CsSr2BiO5 (Immm)

This crystal was modelled from RbSr2BiO5 (Immm) by replacing Rb by Cs.

How was it computed?
VASP relaxed the cell in HSE06, with PBE PAW potentials (O, Sr_sv, Cs_sv, Bi_d), a 520 eV cutoff, Gaussian smearing of 0.02 eV, 25% exact exchange screened at 0.2 1/Å, and energies, forces and stresses corrected to twice the k-points along each axis by r2SCAN's change. That geometry also served for G0W0@r2SCAN (VASP).

Computing times, on virtual CPUs of a shared Intel Xeon server
Method | k-points | One run
HSE06 (VASP) | 4×4×4 | 16 min on 16 CPUs
r2SCAN (VASP) | 6×6×6 | 5.1 min on 1 CPU
LAK (VASP) | 6×6×6 | 2.3 min on 4 CPUs
LMBJ (VASP) | 6×6×6 | 6.2 min on 1 CPU
DD-RSH-CAM (VASP) | 3×3×3 | 3.9 min on 6 CPUs
G0W0@r2SCAN (VASP) | 4×4×4 | 44 min on 16 CPUs
evGW0@r2SCAN (VASP) | 3×3×3 | 13 min on 16 CPUs
One run is the wall time to compute the 9-atom cell from scratch, at fixed geometry with those k-points, plus any analysis of its bands, orbitals and charges, which differs between methods. One run of DD-RSH-CAM (VASP) leaves out the run for its permittivity. Semilocal runs correct the energies, forces and stresses of HSE06 (VASP) for a coarse k-mesh, and a single run's time leaves them out.

The G0W0@r2SCAN gap is rough, as its basis and k-mesh aren't fully converged. Spin-orbit coupling is left out of the properties listed below, though the crystal holds Bi. The HSE06 k-mesh is coarse, which can put its gap about 0.05 eV off.

What does the calculation predict?
Property | Method and value
Band gap (eV) | HSE06 gives 2.86, G0W0@r2SCAN gives 3.19
Formation energy (eV/atom) | HSE06 gives −1.938
Volume per atom (Å³) | HSE06 gives 17.61
Harmonic-mean electron mass (m_e) | HSE06 gives 0.523

In HSE06 the gap is indirect; the valence edge is mainly O p; the conduction edge is mainly O p and Bi s. The self-consistent evGW0@r2SCAN in the program VASP gives a band gap of 3.42 eV. LMBJ in the program VASP disagrees on the harmonic-mean electron mass, giving 0.837 m_e. Local-orbital PBEsol in the program SIESTA disagrees on the band gap, giving 1.23 eV.

What is known of its stability?
At 0 K, the machine-learned potential SevenNet-l3i5 finds no imaginary vibration in a supercell of 36 atoms.

Where are the atoms?
{"space_group": "Immm (No. 71)", "abc_angstrom": [4.271, 6.458, 11.49], "angles": [90, 90, 90], "sites": [["O", "2d", 0, 0.5, 0], ["O", "8l", 0, 0.2135, 0.3632], ["Cs", "2a", 0, 0, 0], ["Sr", "4j", 0, 0.5, 0.2233], ["Bi", "2c", 0, 0, 0.5]]}